Relaxed structures: BaPbZr2O6

A uniaxial stress strained BaPbZr2O6 along [100]. Positive strain is tensile. Indices refer to the conventional cell of the ordered crystal (Pmm2). The atoms and the rest of the lattice relaxed, so that the only stress is the imposed one.

BaPbZr2O6 (Pmm2), -1.2% uniaxial strain along [100], relaxed in PBE (Quantum ESPRESSO):
{"group": "Pmm2", "cell": {"a": 4.162, "b": 8.435, "c": 4.278}, "sites": [["Ba", "1b", 0, 0.5, 0.9449], ["O", "1c", 0.5, 0, 0.5154], ["O", "1d", 0.5, 0.5, 0.4719], ["O", "2g", 0, 0.2443, 0.498], ["O", "2h", 0.5, 0.2594, 0.9741], ["Pb", "1a", 0, 0, 0.8534], ["Zr", "2h", 0.5, 0.25, 0.4449]]}

BaPbZr2O6 (Pmm2), -2.4% uniaxial strain along [100], relaxed in PBE (Quantum ESPRESSO):
{"group": "Pmm2", "cell": {"a": 4.112, "b": 8.45, "c": 4.306}, "sites": [["Ba", "1b", 0, 0.5, 0.9411], ["O", "1c", 0.5, 0, 0.5144], ["O", "1d", 0.5, 0.5, 0.4703], ["O", "2g", 0, 0.2443, 0.5032], ["O", "2h", 0.5, 0.2588, 0.9751], ["Pb", "1a", 0, 0, 0.8548], ["Zr", "2h", 0.5, 0.2499, 0.4412]]}

BaPbZr2O6 (Pmm2), -3.6% uniaxial strain along [100], relaxed in PBE (Quantum ESPRESSO):
{"group": "Pmm2", "cell": {"a": 4.061, "b": 8.457, "c": 4.349}, "sites": [["Ba", "1b", 0, 0.5, 0.9355], ["O", "1c", 0.5, 0, 0.5135], ["O", "1d", 0.5, 0.5, 0.4686], ["O", "2g", 0, 0.2444, 0.5104], ["O", "2h", 0.5, 0.2583, 0.9771], ["Pb", "1a", 0, 0, 0.8546], ["Zr", "2h", 0.5, 0.2499, 0.4361]]}

BaPbZr2O6 (Pmm2), -3.6% uniaxial strain along [100], other dimensions held, relaxed in PBE (Quantum ESPRESSO):
{"group": "Pmm2", "cell": {"a": 4.061, "b": 8.419, "c": 4.256}, "sites": [["Ba", "1b", 0, 0.5, 0.9431], ["O", "1c", 0.5, 0, 0.5115], ["O", "1d", 0.5, 0.5, 0.466], ["O", "2g", 0, 0.2443, 0.505], ["O", "2h", 0.5, 0.2577, 0.9705], ["Pb", "1a", 0, 0, 0.8642], ["Zr", "2h", 0.5, 0.2494, 0.4418]]}
